Relaxed structures: BaCu2

In BaCu2, every Cu atom was replaced by Pd, Cd, In or Au. Each began in the structure of BaCu2, and the atoms and the lattice relaxed within its symmetry.

BaCu2 (P6/mmm), relaxed in PBEsol (our DFT code):
{"group": "P6/mmm", "cell": {"a": 4.302, "c": 4.38}, "sites": [["Ba", "1b", 0, 0, 0.5], ["Cu", "2c", "1/3", "2/3", 0]]}

BaCu2 (P6/mmm), relaxed in optB88-vdW (VASP):
{"group": "P6/mmm", "cell": {"a": 4.426, "c": 4.367}, "sites": [["Ba", "1b", 0, 0, 0.5], ["Cu", "2c", "1/3", "2/3", 0]]}

BaCu2 (P6/mmm), relaxed in MS-B86bl (VASP):
{"group": "P6/mmm", "cell": {"a": 4.391, "c": 4.473}, "sites": [["Ba", "1b", 0, 0, 0.5], ["Cu", "2c", "1/3", "2/3", 0]]}

BaCu2 (P6/mmm), relaxed in HSE06 (our DFT code):
{"group": "P6/mmm", "cell": {"a": 4.483, "c": 4.439}, "sites": [["Ba", "1b", 0, 0, 0.5], ["Cu", "2c", "1/3", "2/3", 0]]}

BaPd2 (P6/mmm), relaxed in optB88-vdW (VASP):
{"group": "P6/mmm", "cell": {"a": 4.505, "c": 4.439}, "sites": [["Ba", "1b", 0, 0, 0.5], ["Pd", "2c", "1/3", "2/3", 0]]}

BaPd2 (P6/mmm), relaxed in MS-B86bl (VASP):
{"group": "P6/mmm", "cell": {"a": 4.459, "c": 4.568}, "sites": [["Ba", "1b", 0, 0, 0.5], ["Pd", "2c", "1/3", "2/3", 0]]}

BaPd2 (P6/mmm), relaxed in HSE06 (our DFT code):
{"group": "P6/mmm", "cell": {"a": 4.521, "c": 4.448}, "sites": [["Ba", "1b", 0, 0, 0.5], ["Pd", "2c", "1/3", "2/3", 0]]}

BaPd2 (P6/mmm), relaxed in LDA (SIESTA):
{"group": "P6/mmm", "cell": {"a": 4.385, "c": 4.354}, "sites": [["Ba", "1b", 0, 0, 0.5], ["Pd", "2c", "1/3", "2/3", 0]]}

BaCd2 (P6/mmm), relaxed in PBEsol (our DFT code):
{"group": "P6/mmm", "cell": {"a": 5.166, "c": 3.962}, "sites": [["Ba", "1b", 0, 0, 0.5], ["Cd", "2c", "1/3", "2/3", 0]]}

BaCd2 (P6/mmm), relaxed in optB88-vdW (VASP):
{"group": "P6/mmm", "cell": {"a": 5.243, "c": 4.064}, "sites": [["Ba", "1b", 0, 0, 0.5], ["Cd", "2c", "1/3", "2/3", 0]]}

BaCd2 (P6/mmm), relaxed in MS-B86bl (VASP) (doubtful: it relaxed to a cell whose proportions differ from the given one's by over 8%):
{"group": "P6/mmm", "cell": {"a": 5.141, "c": 4.51}, "sites": [["Ba", "1b", 0, 0, 0.5], ["Cd", "2c", "1/3", "2/3", 0]]}

BaCd2 (P6/mmm), relaxed in HSE06 (our DFT code) (doubtful: it relaxed to a cell whose proportions differ from the given one's by over 8%):
{"group": "P6/mmm", "cell": {"a": 5.187, "c": 4.437}, "sites": [["Ba", "1b", 0, 0, 0.5], ["Cd", "2c", "1/3", "2/3", 0]]}

BaCd2 (P6/mmm), relaxed in LDA (SIESTA):
{"group": "P6/mmm", "cell": {"a": 5.052, "c": 3.882}, "sites": [["Ba", "1b", 0, 0, 0.5], ["Cd", "2c", "1/3", "2/3", 0]]}

BaIn2 (P6/mmm), unstable to distortion according to a learned potential, relaxed in PBEsol (our DFT code):
{"group": "P6/mmm", "cell": {"a": 4.882, "c": 5.015}, "sites": [["Ba", "1b", 0, 0, 0.5], ["In", "2c", "1/3", "2/3", 0]]}

BaIn2 (P6/mmm), unstable to distortion according to a learned potential, relaxed in optB88-vdW (VASP):
{"group": "P6/mmm", "cell": {"a": 4.956, "c": 5.051}, "sites": [["Ba", "1b", 0, 0, 0.5], ["In", "2c", "1/3", "2/3", 0]]}

BaIn2 (P6/mmm), unstable to distortion according to a learned potential, relaxed in r2SCAN (our DFT code):
{"group": "P6/mmm", "cell": {"a": 4.905, "c": 5.223}, "sites": [["Ba", "1b", 0, 0, 0.5], ["In", "2c", "1/3", "2/3", 0]]}

BaIn2 (P6/mmm), unstable to distortion according to a learned potential, relaxed in MS-B86bl (VASP):
{"group": "P6/mmm", "cell": {"a": 4.926, "c": 5.234}, "sites": [["Ba", "1b", 0, 0, 0.5], ["In", "2c", "1/3", "2/3", 0]]}

BaIn2 (P6/mmm), unstable to distortion according to a learned potential, relaxed in HSE06 (our DFT code):
{"group": "P6/mmm", "cell": {"a": 4.907, "c": 5.244}, "sites": [["Ba", "1b", 0, 0, 0.5], ["In", "2c", "1/3", "2/3", 0]]}

BaIn2 (P6/mmm), unstable to distortion according to a learned potential, relaxed in LDA (SIESTA):
{"group": "P6/mmm", "cell": {"a": 4.832, "c": 4.934}, "sites": [["Ba", "1b", 0, 0, 0.5], ["In", "2c", "1/3", "2/3", 0]]}

BaAu2 (P6/mmm), relaxed in MS-B86bl (VASP):
{"group": "P6/mmm", "cell": {"a": 4.801, "c": 4.31}, "sites": [["Au", "2c", "1/3", "2/3", 0], ["Ba", "1b", 0, 0, 0.5]]}

BaAu2 (P6/mmm), held on the lattice of BaCu2, relaxed in PBEsol (our DFT code):
{"group": "P6/mmm", "cell": {"a": 4.302, "c": 4.38}, "sites": [["Au", "2c", "1/3", "2/3", 0], ["Ba", "1b", 0, 0, 0.5]]}

BaAu2 (P6/mmm), held on the lattice of BaCu2, relaxed in optB88-vdW (VASP):
{"group": "P6/mmm", "cell": {"a": 4.426, "c": 4.367}, "sites": [["Au", "2c", "1/3", "2/3", 0], ["Ba", "1b", 0, 0, 0.5]]}

BaAu2 (P6/mmm), held on the lattice of BaCu2, relaxed in r2SCAN (our DFT code):
{"group": "P6/mmm", "cell": {"a": 4.354, "c": 4.49}, "sites": [["Au", "2c", "1/3", "2/3", 0], ["Ba", "1b", 0, 0, 0.5]]}

BaAu2 (P6/mmm), held on the lattice of BaCu2, relaxed in MS-B86bl (VASP):
{"group": "P6/mmm", "cell": {"a": 4.39, "c": 4.475}, "sites": [["Au", "2c", "1/3", "2/3", 0], ["Ba", "1b", 0, 0, 0.5]]}

BaAu2 (P6/mmm), held on the lattice of BaCu2, relaxed in HSE06 (our DFT code):
{"group": "P6/mmm", "cell": {"a": 4.483, "c": 4.439}, "sites": [["Au", "2c", "1/3", "2/3", 0], ["Ba", "1b", 0, 0, 0.5]]}

BaAu2 (P6/mmm), held on the lattice of BaCu2, relaxed in LDA (SIESTA):
{"group": "P6/mmm", "cell": {"a": 4.23, "c": 4.348}, "sites": [["Au", "2c", "1/3", "2/3", 0], ["Ba", "1b", 0, 0, 0.5]]}
